Relaxed structures: Pb2SnSe2Te

In Pb2SnSe2Te, one Sn atom in 5 was replaced by Na or Ga. All runs used one cell of 30 atoms, in which the atoms and the lattice relaxed.

Pb2SnSe2Te (C2/m), relaxed in r2SCAN:
{"group": "C2/m", "cell": {"a": 7.645, "b": 13.241, "c": 4.411, "beta": 125.2}, "sites": [["Pb", "4g", 0, 0.3223, 0], ["Se", "4h", 0, 0.1586, 0.5], ["Sn", "2a", 0, 0, 0], ["Te", "2d", 0, 0.5, 0.5]]}

Pb2SnSe2Te (C2/m), relaxed in PBE:
{"group": "C2/m", "cell": {"a": 7.692, "b": 13.329, "c": 4.438, "beta": 125.18}, "sites": [["Pb", "4g", 0, 0.3224, 0], ["Se", "4h", 0, 0.1587, 0.5], ["Sn", "2a", 0, 0, 0], ["Te", "2d", 0, 0.5, 0.5]]}

Na substituting for Sn in Pb2SnSe2Te (C2/m), 1 in 5, relaxed in r2SCAN:
{"group": "C2/m", "cell": {"a": 14.655, "b": 13.217, "c": 10.777, "beta": 119.88}, "sites": [["Na", "2a", 0, 0, 0], ["Pb", "4g", 0, 0.3209, 0], ["Pb", "8j", 0.1016, 0.1778, 0.399], ["Pb", "8j", 0.2012, 0.3206, 0.8007], ["Se", "4h", 0, 0.3445, 0.5], ["Se", "8j", 0.1024, 0.1586, 0.895], ["Se", "8j", 0.1994, 0.3414, 0.2983], ["Sn", "4i", 0.1002, 0.5, 0.4044], ["Sn", "4i", 0.1951, 0, 0.8037], ["Te", "2c", 0, 0, 0.5], ["Te", "4i", 0.1026, 0.5, 0.9066], ["Te", "4i", 0.2003, 0, 0.3044]]}

Na substituting for Sn in Pb2SnSe2Te (C2/m), 1 in 5, relaxed in PBE:
{"group": "C2/m", "cell": {"a": 14.742, "b": 13.309, "c": 10.846, "beta": 119.86}, "sites": [["Na", "2a", 0, 0, 0], ["Pb", "4g", 0, 0.3201, 0], ["Pb", "8j", 0.101, 0.178, 0.3985], ["Pb", "8j", 0.2011, 0.3212, 0.8008], ["Se", "4h", 0, 0.3439, 0.5], ["Se", "8j", 0.1022, 0.1595, 0.895], ["Se", "8j", 0.1994, 0.3418, 0.2983], ["Sn", "4i", 0.1007, 0.5, 0.404], ["Sn", "4i", 0.1964, 0, 0.8031], ["Te", "2c", 0, 0, 0.5], ["Te", "4i", 0.1021, 0.5, 0.9055], ["Te", "4i", 0.2003, 0, 0.3044]]}

Ga substituting for Sn in Pb2SnSe2Te (C2/m), 1 in 5, relaxed in r2SCAN:
30
Lattice="-6.8069 -3.1037 -6.571 -6.8069 -3.1037 6.571 -9.0478 6.1475 0" pbc="T T T"
Se -13.692 3.06 -4.457
Se -9.276 -3.119 -4.428
Pb -9.035 -0.053 -4.237
Pb -13.578 -0.011 -4.237
Pb -11.316 -3.089 -2.314
Pb -15.828 3.046 -2.348
Pb -11.306 3.083 -2.327
Se -16.02 -0.044 -2.103
Se -11.491 -0.027 -2.089
Se -6.965 -0.011 -2.092
Te -13.744 -3.395 0.011
Te -9.172 -3.009 0.011
Ga -22.084 -0.056 0.011
Sn -13.368 -0.118 0.011
Sn -17.895 -0.012 0.011
Sn -4.312 -0.025 0.011
Sn -8.844 0.091 0.011
Te -13.727 2.956 0.011
Te -4.64 3.078 0.011
Te -9.163 3.328 0.011
Se -16.02 -0.044 2.125
Se -11.491 -0.027 2.111
Se -6.965 -0.011 2.114
Pb -11.316 -3.089 2.336
Pb -11.306 3.083 2.35
Pb -15.828 3.046 2.37
Pb -9.035 -0.053 4.26
Pb -13.578 -0.011 4.26
Se -9.276 -3.119 4.451
Se -13.692 3.06 4.479

Ga substituting for Sn in Pb2SnSe2Te (C2/m), 1 in 5, relaxed in PBE:
30
Lattice="-6.7857 -3.1198 -6.6411 -6.7857 -3.1198 6.6411 -9.0243 6.1895 0" pbc="T T T"
Se -9.218 -3.132 -4.48
Se -13.63 3.086 -4.504
Pb -13.547 -0.007 -4.277
Pb -9.019 -0.045 -4.277
Pb -11.284 -3.106 -2.352
Pb -15.795 3.074 -2.372
Pb -11.287 3.101 -2.36
Se -15.944 -0.036 -2.115
Se -11.431 -0.022 -2.102
Se -6.919 -0.007 -2.105
Te -13.689 -3.352 0.011
Te -9.133 -3.038 0.011
Sn -13.378 -0.115 0.011
Ga -22.086 -0.043 0.011
Sn -17.892 -0.006 0.011
Sn -4.333 -0.026 0.011
Sn -8.866 0.092 0.011
Te -13.671 2.998 0.011
Te -4.615 3.1 0.011
Te -9.126 3.303 0.011
Se -15.944 -0.036 2.138
Se -11.431 -0.022 2.124
Se -6.919 -0.007 2.128
Pb -11.284 -3.106 2.375
Pb -15.795 3.074 2.394
Pb -11.287 3.101 2.383
Pb -13.547 -0.007 4.299
Pb -9.019 -0.045 4.299
Se -9.218 -3.132 4.503
Se -13.63 3.085 4.527
